Relaxed structures: ZnGeO3

In ZnGeO3, one Zn atom in 8 was replaced by Cu, Cd or Au. All runs used one cell of 40 atoms, in which the atoms and the lattice relaxed.

Cu substituting for Zn in ZnGeO3 (R-3), 1 in 8, spin-polarized, relaxed in r2SCAN (VASP):
{"group": "R3", "cell": {"a": 9.946, "c": 13.863}, "sites": [["Cu", "3a", 0, 0, 0.138], ["Ge", "3a", 0, 0, 0.3441], ["Ge", "3a", 0, 0, 0.6564], ["Ge", "9b", 0.0005, 0.5001, 0.6561], ["Ge", "9b", 0.1665, 0.833, 0.6771], ["O", "9b", 0.0077, 0.1872, 0.0759], ["O", "9b", 0.0081, 0.6883, 0.0761], ["O", "9b", 0.0146, 0.1594, 0.7432], ["O", "9b", 0.0213, 0.8471, 0.5904], ["O", "9b", 0.0215, 0.3472, 0.5902], ["O", "9b", 0.1522, 0.6744, 0.5898], ["O", "9b", 0.1589, 0.1449, 0.2568], ["O", "9b", 0.1744, 0.0214, 0.4095], ["Zn", "3a", 0, 0, 0.8684], ["Zn", "9b", 0.0003, 0.5002, 0.8661], ["Zn", "9b", 0.1671, 0.3342, 0.4666]]}

Cu substituting for Zn in ZnGeO3 (R-3), 1 in 8, spin-polarized, relaxed in PBEsol (GPAW):
{"group": "R3", "cell": {"a": 9.974, "c": 13.826}, "sites": [["Cu", "3a", 0, 0, 0.1383], ["Ge", "3a", 0, 0, 0.3444], ["Ge", "3a", 0, 0, 0.6561], ["Ge", "9b", 0.0008, 0.5002, 0.656], ["Ge", "9b", 0.1666, 0.833, 0.6771], ["O", "9b", 0.0083, 0.1876, 0.0768], ["O", "9b", 0.0086, 0.6884, 0.0769], ["O", "9b", 0.0139, 0.1586, 0.7439], ["O", "9b", 0.0216, 0.3467, 0.5893], ["O", "9b", 0.0217, 0.8467, 0.5894], ["O", "9b", 0.1528, 0.6751, 0.5889], ["O", "9b", 0.1582, 0.1451, 0.2563], ["O", "9b", 0.1752, 0.0217, 0.4105], ["Zn", "3a", 0, 0, 0.8679], ["Zn", "9b", 0.0002, 0.5001, 0.8667], ["Zn", "9b", 0.1669, 0.3338, 0.466]]}

Cd substituting for Zn in ZnGeO3 (R-3), 1 in 8, relaxed in r2SCAN (VASP):
{"group": "R3", "cell": {"a": 10.0, "c": 14.013}, "sites": [["Cd", "3a", 0, 0, 0.1337], ["Ge", "3a", 0, 0, 0.3474], ["Ge", "3a", 0, 0, 0.6564], ["Ge", "9b", 0.0019, 0.5001, 0.3415], ["Ge", "9b", 0.1666, 0.3341, 0.99], ["O", "9b", 0.0057, 0.6897, 0.0767], ["O", "9b", 0.0076, 0.2017, 0.0747], ["O", "9b", 0.0126, 0.1573, 0.7412], ["O", "9b", 0.0208, 0.3475, 0.5883], ["O", "9b", 0.0229, 0.8488, 0.5901], ["O", "9b", 0.1538, 0.6739, 0.5919], ["O", "9b", 0.16, 0.1497, 0.2621], ["O", "9b", 0.173, 0.0214, 0.411], ["Zn", "3a", 0, 0, 0.8659], ["Zn", "9b", 0.1667, 0.8325, 0.4636], ["Zn", "9b", 0.1685, 0.3374, 0.2011]]}

Cd substituting for Zn in ZnGeO3 (R-3), 1 in 8, relaxed in PBEsol (GPAW):
{"group": "R3", "cell": {"a": 10.024, "c": 13.966}, "sites": [["Cd", "3a", 0, 0, 0.1321], ["Ge", "3a", 0, 0, 0.3468], ["Ge", "3a", 0, 0, 0.6563], ["Ge", "9b", 0.0021, 0.5005, 0.3418], ["Ge", "9b", 0.1666, 0.3343, 0.9899], ["O", "9b", 0.0066, 0.6896, 0.0775], ["O", "9b", 0.008, 0.2015, 0.0761], ["O", "9b", 0.0122, 0.1567, 0.7422], ["O", "9b", 0.0213, 0.347, 0.5876], ["O", "9b", 0.0226, 0.848, 0.5891], ["O", "9b", 0.1541, 0.6744, 0.5912], ["O", "9b", 0.1593, 0.1493, 0.2608], ["O", "9b", 0.1737, 0.0213, 0.4115], ["Zn", "3a", 0, 0, 0.8667], ["Zn", "9b", 0.1668, 0.8327, 0.4639], ["Zn", "9b", 0.168, 0.3367, 0.2011]]}

Au substituting for Zn in ZnGeO3 (R-3), 1 in 8, spin-polarized, relaxed in r2SCAN (VASP):
{"group": "R3", "cell": {"a": 10.005, "c": 14.043}, "sites": [["Au", "3a", 0, 0, 0.1331], ["Ge", "3a", 0, 0, 0.3475], ["Ge", "3a", 0, 0, 0.6566], ["Ge", "9b", 0.0027, 0.5014, 0.341], ["Ge", "9b", 0.1664, 0.3338, 0.9899], ["O", "9b", 0.0058, 0.6897, 0.0766], ["O", "9b", 0.007, 0.203, 0.0745], ["O", "9b", 0.013, 0.1574, 0.741], ["O", "9b", 0.0208, 0.3476, 0.5882], ["O", "9b", 0.0222, 0.8484, 0.5901], ["O", "9b", 0.1534, 0.6739, 0.5919], ["O", "9b", 0.1605, 0.1517, 0.2639], ["O", "9b", 0.1732, 0.0214, 0.4112], ["Zn", "3a", 0, 0, 0.8683], ["Zn", "9b", 0.167, 0.8324, 0.4631], ["Zn", "9b", 0.1677, 0.3364, 0.2002]]}

Au substituting for Zn in ZnGeO3 (R-3), 1 in 8, spin-polarized, relaxed in PBEsol (GPAW):
{"group": "R3", "cell": {"a": 10.031, "c": 14.006}, "sites": [["Au", "3a", 0, 0, 0.1333], ["Ge", "3a", 0, 0, 0.3476], ["Ge", "3a", 0, 0, 0.6562], ["Ge", "9b", 0.0028, 0.5016, 0.341], ["Ge", "9b", 0.1663, 0.3337, 0.9899], ["O", "9b", 0.0065, 0.6897, 0.0773], ["O", "9b", 0.0074, 0.2036, 0.0758], ["O", "9b", 0.0125, 0.1567, 0.7419], ["O", "9b", 0.0212, 0.3471, 0.5874], ["O", "9b", 0.0222, 0.8479, 0.5889], ["O", "9b", 0.1539, 0.6744, 0.5911], ["O", "9b", 0.1597, 0.1518, 0.2633], ["O", "9b", 0.174, 0.0215, 0.412], ["Zn", "3a", 0, 0, 0.8675], ["Zn", "9b", 0.167, 0.8325, 0.4633], ["Zn", "9b", 0.1676, 0.3361, 0.2001]]}
